Relaxed structures: Zr2TiRuN4

Films of Zr2TiRuN4 with (010) faces were cut to different thicknesses. Each has the bulk's composition, and bare surfaces. Indices refer to the conventional cell of the ordered crystal (P21/m). On the hexagonal axes of the simpler crystal in which Ti and Ru aren't told apart, (010) is of the type {11-20}. The in-plane lattice was held at the bulk's, and all atoms relaxed.

The (010) surface of Zr2TiRuN4 (P21/m), 4.8 Å film, relaxed in r2SCAN:
24
Lattice="10.4271 -0.0205 0 -0.5489 5.1427 0 0 0 16.2007" pbc="T T F"
Zr 5.995 1.371 6.403
N 7.703 2.737 6.384
N 1.974 4.735 6.418
Zr 0.958 2.904 6.513
N 10.292 1.007 6.622
Ti 8.702 4.435 6.691
N 5.352 4.539 6.693
Ru 3.307 1.189 6.85
Ti 1.122 0.382 8.1
Zr 8.785 1.892 8.1
N 4.887 2.094 8.1
N 2.158 2.333 8.1
Ru 6.464 3.51 8.1
N -0.385 3.716 8.1
Zr 3.799 4.035 8.1
N 7.57 5.116 8.1
Ru 3.307 1.189 9.351
Ti 8.702 4.435 9.509
N 5.352 4.539 9.507
N 10.292 1.007 9.578
Zr 0.958 2.904 9.688
Zr 5.995 1.371 9.798
N 7.703 2.737 9.817
N 1.974 4.735 9.783

The (010) surface of Zr2TiRuN4 (P21/m), 4.8 Å film, relaxed in PBEsol:
24
Lattice="10.3363 0.0003 0 -0.534 5.0936 0 0 0 16.2007" pbc="T T F"
Zr 5.984 1.332 6.423
N 7.637 2.732 6.385
N 1.988 4.708 6.418
Zr 0.945 2.896 6.527
N 10.201 1.025 6.616
N 5.309 4.447 6.688
Ti 8.613 4.426 6.708
Ru 3.3 1.207 6.856
N 7.98 0.019 8.1
Ti 1.118 0.392 8.1
Zr 8.726 1.905 8.1
N 4.862 2.062 8.1
N 2.154 2.32 8.1
Ru 6.41 3.472 8.1
N -0.382 3.702 8.1
Zr 3.743 4.003 8.1
Ru 3.3 1.207 9.345
N 5.309 4.447 9.513
Ti 8.613 4.426 9.492
N 10.201 1.025 9.584
Zr 0.945 2.896 9.674
Zr 5.984 1.332 9.778
N 7.637 2.732 9.816
N 1.988 4.708 9.782

The (010) surface of Zr2TiRuN4 (P21/m), 6.4 Å film, relaxed in r2SCAN:
32
Lattice="10.4271 -0.0205 0 -0.5489 5.1427 0 0 0 17.8011" pbc="T T F"
N 1.984 4.771 6.3
Zr 6.147 1.067 6.428
Zr 1.032 2.965 6.403
N 7.668 2.754 6.502
N 10.174 1.052 6.648
Ru 3.348 1.4 6.618
N 5.257 4.168 6.618
Ti 8.532 4.482 6.894
Ti 1.299 0.453 7.701
Zr 3.593 4.278 7.827
N 2.256 2.407 7.99
N -0.372 3.816 7.961
N 5.056 1.466 8.079
Zr 8.844 1.948 8.132
Ru 6.355 3.282 8.12
N 7.894 0.026 8.242
N 1.985 5.096 9.56
Ru 3.523 1.84 9.681
Zr 1.034 3.174 9.669
N 4.822 3.656 9.722
N 10.25 1.306 9.84
N 7.622 2.715 9.811
Zr 6.286 0.844 9.974
Ti 8.579 4.67 10.1
Ti 1.346 0.64 10.907
N 4.621 0.954 11.183
Ru 6.53 3.722 11.183
N -0.295 4.07 11.153
N 2.21 2.368 11.299
Zr 8.846 2.157 11.398
Zr 3.731 4.055 11.373
N 7.894 0.351 11.501

The (010) surface of Zr2TiRuN4 (P21/m), 6.4 Å film, relaxed in PBEsol:
32
Lattice="10.3363 0.0003 0 -0.534 5.0936 0 0 0 17.8011" pbc="T T F"
N 1.968 4.781 6.371
Zr 6.17 1.017 6.495
N 7.583 2.737 6.497
Zr 0.993 2.985 6.467
N 10.098 1.099 6.64
N 5.155 4.075 6.608
Ru 3.331 1.403 6.656
Ti 8.473 4.467 6.875
Ti 1.237 0.489 7.801
Zr 3.543 4.228 7.896
N 2.257 2.386 8.009
N -0.4 3.826 8.038
N 4.988 1.492 8.072
Zr 8.781 1.96 8.133
Ru 6.277 3.26 8.097
N 7.749 0.058 8.168
N 2.053 5.035 9.633
Ru 3.525 1.834 9.704
Zr 1.022 3.134 9.668
N 4.815 3.602 9.729
N -0.134 1.268 9.763
N 7.545 2.708 9.792
Zr 6.26 0.865 9.905
Ti 8.565 4.604 10
Ti 1.329 0.627 10.926
Ru 6.471 3.69 11.146
N 4.647 1.019 11.193
N -0.295 3.995 11.161
Zr 8.809 2.109 11.334
N 2.219 2.357 11.304
Zr 3.632 4.077 11.306
N 7.835 0.313 11.43

The (010) surface of Zr2TiRuN4 (P21/m), 8.0 Å film, relaxed in r2SCAN:
40
Lattice="10.4271 -0.0205 0 -0.5489 5.1427 0 0 0 19.4015" pbc="T T F"
N 7.617 2.758 6.435
Zr 1.235 3.047 6.351
N 4.811 3.868 6.42
Ru 3.575 2.207 6.49
Zr 6.308 0.648 6.562
N 10.293 1.149 6.626
N 1.918 5.013 6.697
Ti 8.633 4.452 6.783
N 7.842 0.035 8.038
Ti 1.211 0.503 7.963
Zr 8.884 1.976 8.018
Ru 6.208 3.357 8
N 5.143 1.309 8.089
N 2.321 2.387 8.11
N 10.008 3.85 8.091
Zr 3.466 4.377 8.05
Zr 6.462 0.657 9.701
N 10.277 1.173 9.701
Ru 3.668 1.827 9.701
N 7.553 2.645 9.701
Zr 0.93 3.142 9.701
N 4.868 3.745 9.701
Ti 8.687 4.577 9.701
N 2 5.07 9.701
N 5.143 1.309 11.312
N 2.321 2.387 11.291
N 10.008 3.85 11.311
N 7.842 0.035 11.363
Ti 1.211 0.503 11.439
Zr 8.884 1.976 11.383
Ru 6.208 3.357 11.401
Zr 3.466 4.377 11.351
Ti 8.633 4.452 12.619
N 1.918 5.013 12.704
Zr 6.308 0.648 12.839
N 10.293 1.149 12.775
Ru 3.575 2.207 12.912
N 7.617 2.758 12.967
N 4.811 3.868 12.981
Zr 1.235 3.047 13.051

The (010) surface of Zr2TiRuN4 (P21/m), 8.0 Å film, relaxed in PBEsol:
40
Lattice="10.3363 0.0003 0 -0.534 5.0936 0 0 0 19.4015" pbc="T T F"
N 7.54 2.726 6.454
Zr 1.084 3.088 6.515
N 4.816 3.757 6.455
Zr 6.256 0.641 6.557
N 10.202 1.169 6.648
Ru 3.624 2.007 6.594
N 1.96 5.003 6.663
Ti 8.539 4.442 6.802
Ti 1.215 0.543 7.993
Ru 6.195 3.326 8.011
Zr 3.457 4.337 8.04
N 7.765 0.047 8.098
N 5.034 1.406 8.074
Zr 8.789 1.97 8.056
N 2.305 2.399 8.102
N -0.381 3.836 8.075
Zr 6.363 0.692 9.701
N -0.115 1.192 9.701
Ru 3.658 1.816 9.701
N 7.466 2.654 9.701
Zr 0.953 3.119 9.701
N 4.854 3.71 9.701
Ti 8.656 4.536 9.701
N 2.009 5.057 9.701
N 7.765 0.047 11.303
N 5.034 1.406 11.327
Zr 8.789 1.97 11.346
N 2.305 2.399 11.299
N -0.381 3.836 11.327
Ti 1.215 0.543 11.409
Ru 6.195 3.326 11.39
Zr 3.457 4.337 11.361
Ti 8.539 4.442 12.599
N 1.96 5.003 12.738
Zr 6.256 0.641 12.844
N 10.202 1.169 12.754
Ru 3.624 2.007 12.808
N 7.54 2.726 12.948
Zr 1.084 3.088 12.886
N 4.816 3.757 12.946
